Orthorhombic PdNi3Si4 from first principles

PdNi3Si4 was built from PtNi3Si4 (Pmc21; itself made from NiSi by substitution) by replacing Pt by Pd.

We optimised the atoms and lattice with plane-wave PBE, keeping the symmetry. For comparison we relaxed it with the machine-learned potential SevenNet-l3i5 and r2SCAN.

Computing times, on virtual CPUs of a shared Intel Xeon (Granite Rapids) server
Method | k-points | One run
PBE | 9×3×6 | 2.1 min on 2 CPUs
r2SCAN | 9×3×6 | 95 s on 2 CPUs
SevenNet-l3i5 | n/a | 1.2 s on 1 CPU
One run is the wall time to compute the 16-atom cell from scratch, at fixed geometry with those k-points, plus any analysis of its bands, orbitals and charges, which differs between methods.

The density of states is a broadened average over interpolated bands, and can be 20% or more from the value at the Fermi level itself. The properties listed below are for a state with no moment on Ni. The k-mesh alone can make changes of about 3% in the density of states, so its trend here is hardly resolved.

data_PdNi3Si4
_symmetry_space_group_name_H-M 'Pmc21'
_symmetry_Int_Tables_number 26
_cell_length_a 3.366
_cell_length_b 11.555
_cell_length_c 5.33
_cell_angle_alpha 90
_cell_angle_beta 90
_cell_angle_gamma 90
loop_
_atom_site_label
_atom_site_fract_x
_atom_site_fract_y
_atom_site_fract_z
Si1 0 0.0788 0.315
Si2 0.5 0.1577 0.6937
Si3 0.5 0.3392 0.1621
Si4 0 0.58 0.3243
Ni1 0.5 0.0289 0.0131
Ni2 0 0.217 0.9954
Ni3 0.5 0.5289 0.0027
Pd1 0 0.2809 0.4937

At 0 K, SevenNet-l3i5 finds no imaginary vibration in a supercell of 64 atoms.

Property | Method and value
Formation energy (eV/atom) | PBE gives −0.492, SevenNet-l3i5 gives −0.502, r2SCAN gives −0.461
Volume per atom (Å³) | PBE gives 12.96, SevenNet-l3i5 gives 12.96, r2SCAN gives 12.65
Bulk modulus (GPa) | SevenNet-l3i5 gives 162
Density of states within 0.4 eV of E_F (states/eV per atom) | PBE gives 0.29, r2SCAN gives 0.26

It has no band gap in PBE. The tight-binding model GFN1-xTB disagrees on the volume per atom, giving 14.40 Å³.